TiV3S2Se4Te2 (P3m1)

TiV3S2Se4Te2 was built from WMo3S2Se4Te2 (P3m1) by replacing W by Ti, then replacing Mo by V.

r2SCAN+D3(BJ): meta-GGA DFT (VASP), gave the structure
rev-vdW-DF2: plane-wave DFT (VASP), relaxed for itself
SOGGA: plane-wave DFT (VASP), at the r2SCAN+D3(BJ) geometry

Computing times, on virtual CPUs of a shared Intel Xeon server
Method | k-points | One run
r2SCAN+D3(BJ) (VASP) | 11×11×1 | not given
r2SCAN+D3(BJ) (GPAW) | 11×11×1 | 8.5 min on 8 CPUs
rev-vdW-DF2 (VASP) | 11×11×1 | not given
SOGGA (VASP) | 11×11×1 | not given
r2SCAN+rVV10 (VASP) | 11×11×1 | not given
PBEsol+DMFT (w2dynamics) | 12×12×2 | not given
One run is the wall time to compute the 12-atom cell from scratch, at fixed geometry with those k-points, plus any analysis of its bands, orbitals and charges, which differs between methods. DMFT's k-points and times are for primitive cells, which can have fewer atoms, and one run covers its bands and all the iterations of its loop.

r2SCAN+D3(BJ) tends to overstate a metal's moments. The formation energy's elemental references include the S8 molecule. SOGGA is a GGA for solids, which keeps the gradient expansion to second order. The density of states is a broadened average over interpolated bands, and can be 20% or more from the value at the Fermi level itself. The spins were started parallel, and another order may lie lower.

The crystal is trigonal (P3m1). Its primitive cell in POSCAR format:
TiV3S2Se4Te2
1.0
3.3339 0 0
-1.6669 2.8872 0
0 0 26.1183
S Se V Te Ti
2 4 3 2 1
Direct
0 0 0.2012
0 0 0.3113
0 0 0.6736
0 0 0.7946
0.3333 0.6667 0.4301
0.3333 0.6667 0.551
0 0 0.4905
0.3333 0.6667 0.2564
0.3333 0.6667 0.734
0.3333 0.6667 0.0777
0.3333 0.6667 0.9239
0 0 0.0007

Property | r2SCAN+D3(BJ) | rev-vdW-DF2 | SOGGA
Formation energy (eV/atom) | −0.803 | −0.716 | n/a
Spin moment per atom (μB) | 0.35 | 0.18 | 0.18
Volume per atom (Å³) | 20.95 | 20.54 | n/a
Density of states within 0.4 eV of E_F (states/eV per atom) | 0.41 | 0.68 | 0.67

It has no band gap in r2SCAN+D3(BJ), and the states at the Fermi level are mainly V d, Ti d and Te p. The hybrid HSE06+D3(BJ) in the program VASP has no result, as it failed a test of convergence. Dynamical mean-field theory (PBEsol+DMFT in w2dynamics; U = 3.7 eV and J = 0.57 eV on Ti d; U = 4.9 eV and J = 0.64 eV on V d; a static U of 3 eV on S p and 3 eV on Se p and 2 eV on Te p) describes the paramagnet at 600 K. Such results depend on U and J, and some true Mott insulators stay metals. The paramagnet is a metal whose quasiparticles are damped, so its mass enhancement is rough. It has a mass enhancement of 1.6 and no large unscreened d moment.